Crystal record: K2Rb2SeTe (R3m)

K2Rb2SeTe was derived from Rb4SeTe (R-3m) by replacing 50% of the Rb by K in an ordered pattern.

Method
Our DFT code relaxed the cell in r2SCAN, with our DFT code's soft PAW datasets, plane waves to 500 eV, Gaussian smearing of 0.02 eV. That geometry also served for the hybrid HSE06 (our DFT code). A copy was also relaxed with PBEsol (our DFT code).

Computing times, on virtual CPUs of a shared AMD EPYC server
Method | k-points | One run
r2SCAN (our DFT code) | 5×5×5 | 50 s on 1 CPU
PBEsol (our DFT code) | 5×5×5 | 30 s on 1 CPU
mBEEF (VASP) | 5×5×5 | not given
r2SCAN+D3(BJ) (our DFT code) | 5×5×5 | 64 s on 1 CPU
HSE06 (our DFT code) | 3×3×3 | 36 s on 1 CPU
RS-DDH (our DFT code) | 3×3×3 | 61 s on 1 CPU
RPA@r2SCAN (VASP) | n/a | not given
One run is the wall time to compute the 6-atom cell from scratch, at fixed geometry with those k-points, plus any analysis of its bands, orbitals and charges, which differs between methods. One run of RS-DDH (our DFT code) leaves out the run for its permittivity. The RPA's time for a cell covers about twenty starts of its program, on the primitive cell and several k-meshes, which count as one run.

Spin-orbit coupling is left out of the properties listed below, though the crystal holds Te.

Structure
data_K2Rb2SeTe
_symmetry_space_group_name_H-M 'R3m'
_symmetry_Int_Tables_number 160
_cell_length_a 5.752
_cell_length_b 5.752
_cell_length_c 28.152
_cell_angle_alpha 90
_cell_angle_beta 90
_cell_angle_gamma 120
loop_
_atom_site_label
_atom_site_fract_x
_atom_site_fract_y
_atom_site_fract_z
Se1 0 0 0.5005
K1 0 0 0.1291
Rb1 0 0 0.8707
Rb2 0 0 0.3794
K2 0 0 0.6207
Te1 0 0 0.9995

Properties
Property | Method and value
Band gap (eV) | r2SCAN gives 2.27, HSE06 gives 2.65, PBEsol gives 1.88
Formation energy (eV/atom) | r2SCAN gives −1.234, PBEsol gives −1.021
Volume per atom (Å³) | r2SCAN gives 44.82, PBEsol gives 43.24
Mean static permittivity | r2SCAN gives 5.8, PBEsol gives 6.3
Bulk modulus (GPa) | PBEsol gives 15

In r2SCAN the gap is indirect; the valence edge is mainly Te p. The hybrid RS-DDH in our DFT code disagrees on the band gap, giving 3.68 eV.

Stability
At 0 K, r2SCAN finds no imaginary vibration at the zone centre. Its r2SCAN energy of mixing from Rb4SeTe and K4SeTe in the R-3m structure is +9 meV/atom. The RPA's numerical error is about 5 meV per atom in a crystal with a clear gap and 15 in one without, or at times three times that, so it doesn't resolve smaller differences. In RPA@r2SCAN (VASP), at the r2SCAN geometry, this crystal's formation energy from the elements is −1.233 eV/atom, and its energy of mixing from Rb4SeTe and K4SeTe in the R-3m structure is 8.7 meV/atom.